Computed properties of Ca2GeO4 (P63mc)

Ca2GeO4 was modelled from Ca2SiO4 (P21/c) by replacing Si by Ge, then relaxing it anew from a structure of space group P63mc.

Method
PBEsol: plane-wave DFT (our DFT code), gave the structure
HSE03: hybrid DFT (our DFT code), at the PBEsol geometry
MACE-MPA-0: machine-learned potential, relaxed for itself

Computing times, on virtual CPUs of a shared Intel Xeon (Granite Rapids) server
Method | k-points | One run
PBEsol (our DFT code) | 5×5×3 | 19 s on 1 CPU
LAK (VASP) | 5×5×3 | not given
HSE03 (our DFT code) | 3×3×2 | 93 s on 1 CPU
MACE-MPA-0 | n/a | under 1 s on 1 CPU
One run is the wall time to compute the 14-atom cell from scratch, at fixed geometry with those k-points, plus any analysis of its bands, orbitals and charges, which differs between methods.

A machine-learned potential finds that this structure, once disturbed, distorts and gains at least 255 meV per atom.

Structure
data_Ca2GeO4
_symmetry_space_group_name_H-M 'P63mc'
_symmetry_Int_Tables_number 186
_cell_length_a 5.656
_cell_length_b 5.656
_cell_length_c 7.43
_cell_angle_alpha 90
_cell_angle_beta 90
_cell_angle_gamma 120
loop_
_atom_site_label
_atom_site_fract_x
_atom_site_fract_y
_atom_site_fract_z
O1 0.6667 0.3333 0.0651
O2 0.1606 0.3212 0.2739
Ge1 0.3333 0.6667 0.3329
Ca1 0.6667 0.3333 0.3294
Ca2 0 0 0.0468

Properties
Property | Method and value
Band gap (eV) | PBEsol gives 2.90, HSE03 gives 4.23
Formation energy (eV/atom) | PBEsol gives −2.342, MACE-MPA-0 gives −2.442
Volume per atom (Å³) | PBEsol gives 14.70, MACE-MPA-0 gives 15.28
Harmonic-mean electron mass (m_e) | PBEsol gives 0.418

In PBEsol the gap is direct; the valence edge is mainly O p; the conduction edge is mainly O s and Ca s. The force field rigid-ion Morse has no result, as it relaxes the crystal to another structure.

Experiment
A sample of this composition has been made, with a cell that fits I41/acd (Chen et al., 2019).

Stability
At 0 K, PBEsol finds it unstable, with imaginary vibration at the zone centre (down to 183i cm⁻¹). In PBEsol another structure, of space group P21/c, lies 269 meV/atom lower.